Relaxed structures: Ba2ScNbO6

In Ba2ScNbO6, every Sc atom was replaced by Y or La. Each began in the structure of Ba2ScNbO6, and the atoms and the lattice relaxed within its symmetry.

Ba2ScNbO6 (Fm-3m), relaxed in PBE (VASP):
{"group": "Fm-3m", "cell": {"a": 8.289}, "sites": [["Ba", "8c", 0.25, 0.25, 0.25], ["Nb", "4a", 0, 0, 0], ["O", "24e", 0, 0, 0.2426], ["Sc", "4b", 0, 0, 0.5]]}

Ba2ScNbO6 (Fm-3m), relaxed in RPBE (SIESTA):
{"group": "Fm-3m", "cell": {"a": 8.366}, "sites": [["Ba", "8c", 0.25, 0.25, 0.25], ["Nb", "4a", 0, 0, 0], ["O", "24e", 0, 0, 0.2425], ["Sc", "4b", 0, 0, 0.5]]}

Ba2YNbO6 (Fm-3m), relaxed in PBE (VASP):
{"group": "Fm-3m", "cell": {"a": 8.504}, "sites": [["Ba", "8c", 0.25, 0.25, 0.25], ["Nb", "4a", 0, 0, 0], ["O", "24e", 0, 0, 0.236], ["Y", "4b", 0, 0, 0.5]]}

Ba2YNbO6 (Fm-3m), relaxed in RPBE (SIESTA):
{"group": "Fm-3m", "cell": {"a": 8.587}, "sites": [["Ba", "8c", 0.25, 0.25, 0.25], ["Nb", "4a", 0, 0, 0], ["O", "24e", 0, 0, 0.2358], ["Y", "4b", 0, 0, 0.5]]}

Ba2LaNbO6 (Fm-3m), unstable to distortion according to a learned potential, relaxed in PBE (VASP):
{"group": "Fm-3m", "cell": {"a": 8.737}, "sites": [["Ba", "8c", 0.25, 0.25, 0.25], ["La", "4b", 0, 0, 0.5], ["Nb", "4a", 0, 0, 0], ["O", "24e", 0, 0, 0.2295]]}

Ba2LaNbO6 (Fm-3m), unstable to distortion according to a learned potential, relaxed in RPBE (SIESTA):
{"group": "Fm-3m", "cell": {"a": 8.828}, "sites": [["Ba", "8c", 0.25, 0.25, 0.25], ["La", "4b", 0, 0, 0.5], ["Nb", "4a", 0, 0, 0], ["O", "24e", 0, 0, 0.2292]]}

Ba2YNbO6 (Fm-3m), held on the lattice of Ba2ScNbO6, relaxed in PBE (VASP):
{"group": "Fm-3m", "cell": {"a": 8.289}, "sites": [["Ba", "8c", 0.25, 0.25, 0.25], ["Nb", "4a", 0, 0, 0], ["O", "24e", 0, 0, 0.2375], ["Y", "4b", 0, 0, 0.5]]}

Ba2YNbO6 (Fm-3m), held on the lattice of Ba2ScNbO6, relaxed in RPBE (SIESTA):
{"group": "Fm-3m", "cell": {"a": 8.366}, "sites": [["Ba", "8c", 0.25, 0.25, 0.25], ["Nb", "4a", 0, 0, 0], ["O", "24e", 0, 0, 0.2373], ["Y", "4b", 0, 0, 0.5]]}
